Relaxed structures: BaTiO3

Shear strain was applied to BaTiO3 between [0001] and [1-100]. The strain is the decrease of the right angle between them, in hundredths of a radian. Only the atoms relaxed in the strained cells.

BaTiO3 (P63/mmc), relaxed in PBE (Quantum ESPRESSO):
{"group": "P6_3/mmc", "cell": {"a": 5.775, "c": 14.07}, "sites": [["Ba", "2b", 0, 0, 0.25], ["Ba", "4f", "1/3", "2/3", 0.0969], ["O", "6h", 0.0359, 0.5179, 0.75], ["O", "12k", 0.1653, 0.3306, 0.5806], ["Ti", "2a", 0, 0, 0], ["Ti", "4f", "1/3", "2/3", 0.6539]]}

BaTiO3 (P63/mmc), +2.25% shear strain between [0001] and [1-100], relaxed in PBE (Quantum ESPRESSO):
{"group": "C2/m", "cell": {"a": 10.003, "b": 5.775, "c": 14.071, "beta": 91.29}, "sites": [["Ba", "4i", 0.0002, 0, 0.75], ["Ba", "4i", 0.1658, 0.5, 0.4032], ["Ba", "4i", 0.1675, 0.5, 0.0968], ["O", "4i", 0.0177, 0.5, 0.7494], ["O", "4i", 0.1647, 0, 0.0804], ["O", "4i", 0.1659, 0, 0.419], ["O", "8j", 0.0823, 0.2488, 0.9193], ["O", "8j", 0.083, 0.247, 0.5805], ["O", "8j", 0.241, 0.2769, 0.7503], ["Ti", "2a", 0, 0, 0], ["Ti", "2c", 0, 0, 0.5], ["Ti", "4i", 0.1632, 0.5, 0.8462], ["Ti", "4i", 0.1703, 0.5, 0.6539]]}

BaTiO3 (P63/mmc), +4.5% shear strain between [0001] and [1-100], relaxed in PBE (Quantum ESPRESSO):
{"group": "C2/m", "cell": {"a": 10.004, "b": 5.775, "c": 14.074, "beta": 92.58}, "sites": [["Ba", "4i", 0.0009, 0, 0.7499], ["Ba", "4i", 0.1651, 0.5, 0.4036], ["Ba", "4i", 0.1681, 0.5, 0.0967], ["O", "4i", 0.0173, 0.5, 0.7485], ["O", "4i", 0.1646, 0, 0.0801], ["O", "4i", 0.166, 0, 0.4184], ["O", "8j", 0.0818, 0.2496, 0.9191], ["O", "8j", 0.0837, 0.2463, 0.5803], ["O", "8j", 0.2408, 0.2769, 0.7508], ["Ti", "2a", 0, 0, 0], ["Ti", "2c", 0, 0, 0.5], ["Ti", "4i", 0.1603, 0.5, 0.8462], ["Ti", "4i", 0.1733, 0.5, 0.654]]}

BaTiO3 (P63/mmc), +6.75% shear strain between [0001] and [1-100], relaxed in PBE (Quantum ESPRESSO):
{"group": "C2/m", "cell": {"a": 10.008, "b": 5.775, "c": 14.078, "beta": 93.87}, "sites": [["Ba", "4i", 0.0019, 0, 0.7498], ["Ba", "4i", 0.1646, 0.5, 0.4043], ["Ba", "4i", 0.1684, 0.5, 0.0966], ["O", "4i", 0.0169, 0.5, 0.7471], ["O", "4i", 0.1652, 0, 0.0796], ["O", "4i", 0.1659, 0, 0.4176], ["O", "8j", 0.0807, 0.2503, 0.9187], ["O", "8j", 0.0846, 0.2456, 0.58], ["O", "8j", 0.2408, 0.2769, 0.7516], ["Ti", "2a", 0, 0, 0], ["Ti", "2c", 0, 0, 0.5], ["Ti", "4i", 0.1581, 0.5, 0.8464], ["Ti", "4i", 0.1757, 0.5, 0.6543]]}
